Relaxed structures: Sn5STe4

Biaxial strain was applied to Sn5STe4 in the (001) plane. Positive strain is tensile. The atoms and the rest of the lattice relaxed, so that the only stress is the imposed one.

Sn5STe4 (I4/mmm), -0.5% biaxial strain in the (001) plane, relaxed in PBE (VASP):
{"group": "I4/mmm", "cell": {"a": 4.451, "c": 31.467}, "sites": [["S", "2b", 0, 0, 0.5], ["Sn", "2a", 0, 0, 0], ["Sn", "4e", 0, 0, 0.2018], ["Sn", "4e", 0, 0, 0.4084], ["Te", "4e", 0, 0, 0.0994], ["Te", "4e", 0, 0, 0.3024]]}

Sn5STe4 (I4/mmm), +0.5% biaxial strain in the (001) plane, relaxed in PBE (VASP):
{"group": "I4/mmm", "cell": {"a": 4.495, "c": 31.438}, "sites": [["S", "2b", 0, 0, 0.5], ["Sn", "2a", 0, 0, 0], ["Sn", "4e", 0, 0, 0.2017], ["Sn", "4e", 0, 0, 0.4084], ["Te", "4e", 0, 0, 0.0993], ["Te", "4e", 0, 0, 0.3023]]}

Sn5STe4 (I4/mmm), +1% biaxial strain in the (001) plane, relaxed in PBE (VASP) (doubtful):
{"group": "I4/mmm", "cell": {"a": 4.518, "c": 31.42}, "sites": [["S", "2b", 0, 0, 0.5], ["Sn", "2a", 0, 0, 0], ["Sn", "4e", 0, 0, 0.2017], ["Sn", "4e", 0, 0, 0.4083], ["Te", "4e", 0, 0, 0.0993], ["Te", "4e", 0, 0, 0.3023]]}

Sn5STe4 (I4/mmm), +1% biaxial strain in the (001) plane, other dimensions held, relaxed in PBE (VASP):
{"group": "I4/mmm", "cell": {"a": 4.518, "c": 31.453}, "sites": [["S", "2b", 0, 0, 0.5], ["Sn", "2a", 0, 0, 0], ["Sn", "4e", 0, 0, 0.2017], ["Sn", "4e", 0, 0, 0.4084], ["Te", "4e", 0, 0, 0.0992], ["Te", "4e", 0, 0, 0.3023]]}
